Relaxed structures: Sr2LaRh

Films of Sr2LaRh with (11-20) faces were cut to different thicknesses. Each has the bulk's composition, and bare surfaces. Indices refer to the conventional cell of the ordered crystal (R3m). The in-plane lattice was held at the bulk's, and all atoms relaxed.

Sr2LaRh (R3m), relaxed in PBEsol:
{"group": "R3m", "cell": {"a": 4.142, "c": 30.8}, "sites": [["La", "3a", 0, 0, 0.5626], ["Rh", "3a", 0, 0, 0.2723], ["Sr", "3a", 0, 0, 0.7833], ["Sr", "3a", 0, 0, 0.9997]]}

Sr2LaRh (R3m), relaxed in r2SCAN+SOC:
{"group": "R3m", "cell": {"a": 4.211, "c": 31.799}, "sites": [["La", "3a", 0, 0, 0.564], ["Rh", "3a", 0, 0, 0.2723], ["Sr", "3a", 0, 0, 0.7828], ["Sr", "3a", 0, 0, 0.9989]]}

The (11-20) surface of Sr2LaRh (R3m), 10.4 Å film, relaxed in r2SCAN:
20
Lattice="10.8799 0.038 0 -1.6542 7.1025 0 0 0 21.284" pbc="T T F"
Sr 8.873 4.039 5.959
Sr 4.125 2.294 6.148
Rh 5.688 4.864 6.652
La 7.716 0.249 6.807
Rh 8.787 2.004 8.263
Sr 2.897 5.424 8.344
Sr 0.394 0.276 8.519
La 6.673 3.928 8.839
La 7.838 0.502 10.642
Sr 3.699 1.779 10.642
Sr -0.594 3.711 10.642
Rh 7.981 5.742 10.642
La 6.673 3.928 12.445
Sr 0.394 0.276 12.765
Sr 2.897 5.424 12.94
Rh 8.787 2.004 13.022
La 7.716 0.249 14.477
Rh 5.688 4.864 14.632
Sr 4.125 2.294 15.136
Sr 8.873 4.039 15.325

The (11-20) surface of Sr2LaRh (R3m), 10.4 Å film, relaxed in PBEsol:
20
Lattice="10.5414 -0.0001 0 -1.6272 6.9866 0 0 0 21.284" pbc="T T F"
Sr 8.557 3.968 5.978
Sr 3.943 2.179 6.245
Rh 5.481 4.74 6.661
La 7.454 0.24 6.898
Rh 8.553 2.007 8.315
Sr 2.789 5.289 8.373
Sr 0.406 0.242 8.549
La 6.441 3.845 8.87
La 7.577 0.525 10.642
Sr 3.61 1.704 10.642
Sr -0.528 3.659 10.642
Rh 7.731 5.614 10.642
La 6.441 3.845 12.415
Sr 0.406 0.242 12.735
Sr 2.789 5.289 12.912
Rh 8.553 2.007 12.969
La 7.454 0.24 14.387
Rh 5.481 4.74 14.623
Sr 3.943 2.179 15.039
Sr 8.557 3.968 15.306

The (11-20) surface of Sr2LaRh (R3m), 10.4 Å film, relaxed in r2SCAN+SOC:
20
Lattice="10.8768 0.0366 0 -1.6546 7.1044 0 0 0 21.284" pbc="T T F"
Sr 8.874 4.037 5.961
Sr 4.123 2.291 6.15
Rh 5.682 4.864 6.649
La 7.713 0.246 6.809
Rh 8.786 2.007 8.267
Sr 2.895 5.423 8.341
Sr 0.394 0.277 8.519
La 6.671 3.929 8.838
La 7.833 0.506 10.642
Sr 3.7 1.777 10.642
Sr -0.595 3.713 10.642
Rh 7.979 5.743 10.642
La 6.671 3.929 12.446
Sr 0.394 0.277 12.766
Sr 2.895 5.423 12.943
Rh 8.786 2.007 13.017
La 7.713 0.246 14.475
Rh 5.682 4.864 14.635
Sr 4.123 2.291 15.134
Sr 8.874 4.037 15.323
